Crystal record: Zn4SO7 (F-43m)

This crystal was derived from Hg4TeO7 (F-43m; itself made from Be4TeO7 by substitution) by replacing Hg by Zn, then replacing Te by S.

LDA: plane-wave DFT (VASP), gave the structure
PET-MAD-S 1.6: machine-learned potential, relaxed for itself
r2SCAN+rVV10: meta-GGA DFT (VASP), at the LDA geometry

Computing times, on virtual CPUs of a shared server
Method | k-points | One run
LDA (VASP) | 6×6×6 | 1.8 min on 1 CPU
r2SCAN+rVV10 (VASP) | 6×6×6 | 10 min on 2 CPUs
PET-MAD-S 1.6 | n/a | under 1 s on 1 CPU
One run is the wall time to compute the 12-atom cell from scratch, at fixed geometry with those k-points, plus any analysis of its bands, orbitals and charges, which differs between methods.

A machine-learned potential finds that this structure, once disturbed, distorts and gains at least 348 meV per atom. The density of states is a broadened average over interpolated bands, and can be 20% or more from the value at the Fermi level itself. The formation energy's elemental references include the S8 molecule.

Property | LDA | PET-MAD-S 1.6 | r2SCAN+rVV10
Formation energy (eV/atom) | −1.255 | n/a | n/a
Volume per atom (Å³) | 11.20 | 11.46 | n/a
Bulk modulus (GPa) | 153 | 142 | n/a
Density of states within 0.4 eV of E_F (states/eV per atom) | 0.14 | n/a | 0.10
Shear modulus (GPa) | 35 | 33 | n/a
Debye temperature from elasticity (K) | 398 | 390 | n/a
Highest phonon at Γ (cm⁻¹) | 717 | 706 | n/a

It has no band gap in LDA, and the states at the Fermi level are mainly O p.

At 0 K, LDA finds it unstable, with imaginary vibration at the zone centre (down to 46i cm⁻¹).

The crystal is cubic, F-43m (No. 216), with a = 8.131 Å. Its sites are O 4c (1/4, 1/4, 1/4), 24f (0, 0, 0.211); S 4a (0, 0, 0); Zn 16e (0.121, 0.121, 0.379).